Relaxed structures: LuWO4

In LuWO4, every Lu atom was replaced by Sc, Y or La. Each began in the structure of LuWO4, and the atoms and the lattice relaxed within its symmetry.

LuWO4 (I41/a), unstable to distortion according to a learned potential, relaxed in r2SCAN (VASP):
{"group": "I4_1/a", "origin": 2, "cell": {"a": 5.165, "c": 10.818}, "sites": [["Lu", "4b", 0, 0.25, 0.625], ["O", "16f", 0.182, 0.0074, 0.7907], ["W", "4a", 0, 0.25, 0.125]]}

LuWO4 (I41/a), unstable to distortion according to a learned potential, relaxed in PBEsol (VASP):
{"group": "I4_1/a", "origin": 2, "cell": {"a": 5.133, "c": 10.713}, "sites": [["Lu", "4b", 0, 0.25, 0.625], ["O", "16f", 0.1889, 0.0031, 0.7882], ["W", "4a", 0, 0.25, 0.125]]}

ScWO4 (I41/a), unstable to distortion according to a learned potential, relaxed in PBEsol (VASP):
{"group": "I4_1/a", "origin": 2, "cell": {"a": 4.98, "c": 10.395}, "sites": [["O", "16f", 0.209, 0.0013, 0.7849], ["Sc", "4b", 0, 0.25, 0.625], ["W", "4a", 0, 0.25, 0.125]]}

YWO4 (I41/a), unstable to distortion according to a learned potential, relaxed in PBEsol (VASP):
{"group": "I4_1/a", "origin": 2, "cell": {"a": 5.19, "c": 10.844}, "sites": [["O", "16f", 0.1838, 0.0017, 0.7894], ["W", "4a", 0, 0.25, 0.125], ["Y", "4b", 0, 0.25, 0.625]]}

LaWO4 (I41/a), unstable to distortion according to a learned potential, relaxed in PBEsol (VASP):
{"group": "I4_1/a", "origin": 2, "cell": {"a": 5.411, "c": 11.428}, "sites": [["La", "4b", 0, 0.25, 0.625], ["O", "16f", 0.1657, 0.4981, 0.2049], ["W", "4a", 0, 0.25, 0.125]]}

ScWO4 (I41/a), held on the lattice of LuWO4, relaxed in r2SCAN (VASP):
{"group": "I4_1/a", "origin": 2, "cell": {"a": 5.165, "c": 10.817}, "sites": [["O", "16f", 0.1873, 0.0096, 0.7934], ["Sc", "4b", 0, 0.25, 0.625], ["W", "4a", 0, 0.25, 0.125]]}

ScWO4 (I41/a), held on the lattice of LuWO4, relaxed in PBEsol (VASP):
{"group": "I4_1/a", "origin": 2, "cell": {"a": 5.134, "c": 10.716}, "sites": [["O", "16f", 0.192, 0.0073, 0.7916], ["Sc", "4b", 0, 0.25, 0.625], ["W", "4a", 0, 0.25, 0.125]]}
